Cs2AgYBr6 (P4/mmm)

This crystal was derived from Cs2AgBiBr6 (Fm-3m) by rearranging the Ag and Bi atoms into a pattern of space group P4/mmm, then replacing Bi by Y.

PBEsol: plane-wave DFT (VASP), gave the structure
PET-OMat-S: machine-learned potential, relaxed for itself
r2SCAN: meta-GGA DFT (GPAW), at the PBEsol geometry

Computing times, on virtual CPUs of a shared server
Method | k-points | One run
PBEsol (VASP) | 6×6×3 | not given
r2SCAN (GPAW) | 6×6×3 | 11 min on 2 CPUs
PET-OMat-S | n/a | under 1 s on 1 CPU
One run is the wall time to compute the 10-atom cell from scratch, at fixed geometry with those k-points, plus any analysis of its bands, orbitals and charges, which differs between methods.

A machine-learned potential finds that this structure, once disturbed, distorts and gains at least 14 meV per atom. The formation energy's elemental references include the Br2 molecule.

Tetragonal, P4/mmm (No. 123), with a = 5.531 Å, c = 11.550 Å
Br 2e (0, 1/2, 1/2), 2f (0, 1/2, 0), 2h (1/2, 1/2, 0.2346)
Ag 1d (1/2, 1/2, 1/2)
Y 1c (1/2, 1/2, 0)
Cs 2g (0, 0, 0.3006)

Y has 6 Br at 2.71 to 2.77 Å; Ag has 6 Br at 2.77 to 3.07 Å.

Property | Method and value
Band gap (eV) | PBEsol gives 0.20, r2SCAN gives 0.46
Formation energy (eV/atom) | PBEsol gives −1.667, PET-OMat-S gives −1.689
Volume per atom (Å³) | PBEsol gives 35.34, PET-OMat-S gives 38.94
Bulk modulus (GPa) | PET-OMat-S gives 14

At 0 K, PET-OMat-S finds it unstable, with imaginary vibration in a supercell of 40 atoms (down to 78i cm⁻¹).